Crystal record: Y2LuSc3O6 (C2/m)

Y2LuSc3O6 was derived from YScO2 (R-3m) by replacing 33.3% of the Y by In in an ordered pattern, then replacing In by Lu.

Method
We optimised the atoms and lattice with plane-wave PBEsol in our DFT code, keeping the symmetry. For comparison we relaxed it with the machine-learned potential MACE-MPA-0, r2SCAN (our DFT code) and the hybrid HSE06 (our DFT code).

Computing times, on virtual CPUs of a shared AMD EPYC server
Method | k-points | One run
PBEsol (our DFT code) | 7×7×6 | 89 s on 1 CPU
r2SCAN (our DFT code) | 7×7×6 | 78 s on 1 CPU
r2SCAN+SOC (VASP) | 7×7×6 | not given
HSE06 (our DFT code) | 7×7×6 | 71 s on 8 CPUs
HSE03 (our DFT code) | 7×7×6 | 76 s on 8 CPUs
MACE-MPA-0 | n/a | under 1 s on 1 CPU
One run is the wall time to compute the 12-atom cell from scratch, at fixed geometry with those k-points, plus any analysis of its bands, orbitals and charges, which differs between methods.

HSE06 tends to make a metal's bands too wide and its moments too large, so a GGA is often nearer to measurement. The density of states is a broadened average over interpolated bands, and can be 20% or more from the value at the Fermi level itself.

Properties
Property | PBEsol | MACE-MPA-0 | r2SCAN | HSE06
Formation energy (eV/atom) | −2.989 | −3.008 | −3.170 | −3.054
Volume per atom (Å³) | 16.09 | 16.95 | 16.42 | 16.42
Bulk modulus (GPa) | 126 | n/a | 126 | n/a
Density of states within 0.4 eV of E_F (states/eV per atom) | 0.29 | n/a | 0.29 | n/a
Shear modulus (GPa) | 57 | n/a | 58 | n/a
Debye temperature from elasticity (K) | 443 | n/a | 450 | n/a
Highest phonon at Γ (cm⁻¹) | 641 | 560 | 644 | n/a

It has no band gap in PBEsol, and the states at the Fermi level are mainly Sc d.

Stability
At 0 K, PBEsol finds no imaginary vibration at the zone centre, though MACE-MPA-0 finds it unstable, with imaginary vibration at the zone centre (down to 38i cm⁻¹).

Structure
{"space_group": "C2/m (No. 12)", "abc_angstrom": [6.075, 10.521, 6.372], "angles": [90, 108.54, 90], "sites": [["O", "8j", 0.3923, 0.3359, 0.1692], ["O", "4i", 0.3846, 0, 0.1692], ["Sc", "2d", 0, 0.5, 0.5], ["Sc", "4h", 0, 0.1652, 0.5], ["Lu", "2a", 0, 0, 0], ["Y", "4g", 0, 0.3333, 0]]}